Relaxed structures: AuNiSn

The outermost plane of Sn on both faces of a (001) film of AuNiSn was replaced by In, Sb or Pb. The film has 12 atoms in its cell. They relaxed, at the in-plane lattice that an earlier step gave it.

A (001) film of AuNiSn, about 12 Å thick, relaxed in PBEsol (VASP):
12
Lattice="4.0321 0 0 0 4.0321 0 0 0 22.8858" pbc="T T F"
Sn 0 0 6.489
Au 2.016 2.016 6.652
Ni 2.016 0 8.317
Ni 0 2.016 8.317
Au 2.016 2.016 10.018
Sn 0 0 10.12
Sn 2.016 2.016 12.766
Au 0 0 12.868
Ni 2.016 0 14.569
Ni 0 2.016 14.569
Au 0 0 16.234
Sn 2.016 2.016 16.397

A (001) film of AuNiSn, about 12 Å thick, relaxed in AM05 (SIESTA):
12
Lattice="4.0321 0 0 0 4.0321 0 0 0 22.8858" pbc="T T F"
Sn 0 0 6.451
Au 2.016 2.016 6.646
Ni 2.016 0 8.304
Ni 0 2.016 8.304
Au 2.016 2.016 9.99
Sn 0 0 10.126
Sn 2.016 2.016 12.76
Au 0 0 12.896
Ni 2.016 0 14.581
Ni 0 2.016 14.581
Au 0 0 16.24
Sn 2.016 2.016 16.434

A (001) film of AuNiSn, about 12 Å thick, with In for the outermost Sn, relaxed in PBEsol (VASP):
12
Lattice="4.0321 0 0 0 4.0321 0 0 0 22.908" pbc="T T F"
In 0 0 6.545
Au 2.016 2.016 6.647
Ni 2.016 0 8.337
Ni 0 2.016 8.337
Au 2.016 2.016 10.035
Sn 0 0 10.134
Sn 2.016 2.016 12.774
Au 0 0 12.873
Ni 2.016 0 14.571
Ni 0 2.016 14.571
Au 0 0 16.261
In 2.016 2.016 16.364

A (001) film of AuNiSn, about 12 Å thick, with In for the outermost Sn, relaxed in AM05 (SIESTA):
12
Lattice="4.0321 0 0 0 4.0321 0 0 0 22.908" pbc="T T F"
In 0 0 6.502
Au 2.016 2.016 6.635
Ni 2.016 0 8.321
Ni 0 2.016 8.321
Au 2.016 2.016 10
Sn 0 0 10.146
Sn 2.016 2.016 12.762
Au 0 0 12.908
Ni 2.016 0 14.587
Ni 0 2.016 14.587
Au 0 0 16.273
In 2.016 2.016 16.406

A (001) film of AuNiSn, about 12 Å thick, with Sb for the outermost Sn, relaxed in PBEsol (VASP):
12
Lattice="4.0321 0 0 0 4.0321 0 0 0 22.908" pbc="T T F"
Sb 0 0 6.467
Au 2.016 2.016 6.677
Ni 2.016 0 8.315
Ni 0 2.016 8.315
Au 2.016 2.016 10.041
Sn 0 0 10.117
Sn 2.016 2.016 12.791
Au 0 0 12.867
Ni 2.016 0 14.593
Ni 0 2.016 14.593
Au 0 0 16.231
Sb 2.016 2.016 16.441

A (001) film of AuNiSn, about 12 Å thick, with Sb for the outermost Sn, relaxed in AM05 (SIESTA):
12
Lattice="4.0321 0 0 0 4.0321 0 0 0 22.908" pbc="T T F"
Sb 0 0 6.415
Au 2.016 2.016 6.683
Ni 2.016 0 8.311
Ni 0 2.016 8.311
Au 2.016 2.016 10.025
Sn 0 0 10.117
Sn 2.016 2.016 12.791
Au 0 0 12.883
Ni 2.016 0 14.597
Ni 0 2.016 14.597
Au 0 0 16.225
Sb 2.016 2.016 16.493

A (001) film of AuNiSn, about 12 Å thick, with Pb for the outermost Sn, relaxed in PBEsol (VASP):
12
Lattice="4.0321 0 0 0 4.0321 0 0 0 22.908" pbc="T T F"
Pb 0 0 6.129
Au 2.016 2.016 6.736
Ni 2.016 0 8.362
Ni 0 2.016 8.362
Sn 0 0 10.07
Au 2.016 2.016 10.098
Au 0 0 12.81
Sn 2.016 2.016 12.838
Ni 2.016 0 14.546
Ni 0 2.016 14.546
Au 0 0 16.172
Pb 2.016 2.016 16.779

A (001) film of AuNiSn, about 12 Å thick, with Pb for the outermost Sn, relaxed in AM05 (SIESTA):
12
Lattice="4.0321 0 0 0 4.0321 0 0 0 22.908" pbc="T T F"
Pb 0 0 6.031
Au 2.016 2.016 6.746
Ni 2.016 0 8.347
Ni 0 2.016 8.347
Sn 0 0 10.06
Au 2.016 2.016 10.089
Au 0 0 12.819
Sn 2.016 2.016 12.848
Ni 2.016 0 14.561
Ni 0 2.016 14.561
Au 0 0 16.162
Pb 2.016 2.016 16.877
